Crystal record: RbKMg2F6 (Fm-3m)

RbKMg2F6 was derived from KZnF3 (Pm-3m) by replacing 50% of the K by Rb in an ordered pattern, then replacing Zn by Mg.

We optimised the atoms and lattice with plane-wave PBE in Quantum ESPRESSO, keeping the symmetry. We then ran the hybrid HSE06@PBE (GPAW) on the result. For comparison we relaxed it with the machine-learned potential SevenNet-l3i5 and PBEsol (GPAW).

Computing times, on virtual CPUs of a shared server
Method | k-points | One run
PBE (Quantum ESPRESSO) | 6×6×6 | not given
PBEsol (GPAW) | 6×6×6 | 87 s on 2 CPUs
MS2 (GPAW) | 6×6×6 | 3.5 min on 2 CPUs
HSE06@PBE (GPAW) | 3×3×3 | 73 s on 2 CPUs
SevenNet-l3i5 | n/a | under 1 s on 1 CPU
One run is the wall time to compute the 10-atom cell from scratch, at fixed geometry with those k-points, plus any analysis of its bands, orbitals and charges, which differs between methods.

The crystal is cubic (Fm-3m). Its primitive cell in extended XYZ format, in Å:
10
Lattice="4.0916 0 4.0916 0 4.0916 4.0916 0 -4.0916 4.0916" pbc="T T T"
F 0 2.046 2.046
F 0 -2.046 2.046
F 2.046 0 2.046
F 2.046 0 6.137
F 2.046 -2.046 4.092
F 2.046 2.046 4.092
Rb 0 0 0
K 0 0 4.092
Mg 2.046 -2.046 6.137
Mg 2.046 2.046 6.137

Mg has 6 F at 2.05 Å.

Property | Method and value
Band gap (eV) | PBE gives 6.93, HSE06@PBE gives 9.13, PBEsol gives 7.11
Formation energy (eV/atom) | PBE gives −3.259, SevenNet-l3i5 gives −3.309, PBEsol gives −3.272
Volume per atom (Å³) | PBE gives 13.70, SevenNet-l3i5 gives 13.71, PBEsol gives 13.07
Mean static permittivity | PBE gives 7.0
Bulk modulus (GPa) | PBE gives 66, SevenNet-l3i5 gives 65
Harmonic-mean electron mass (m_e) | PBE gives 0.496, PBEsol gives 0.484
Long-wavelength refractive index | PBE gives 1.46
Shear modulus (GPa) | PBE gives 42, SevenNet-l3i5 gives 42
Debye temperature from elasticity (K) | PBE gives 480, SevenNet-l3i5 gives 477
Highest TO phonon at Γ (cm⁻¹) | PBE gives 453, SevenNet-l3i5 gives 452

In PBE the gap is direct; the valence edge is mainly F p.

At 0 K, PBE finds no imaginary vibration at the zone centre.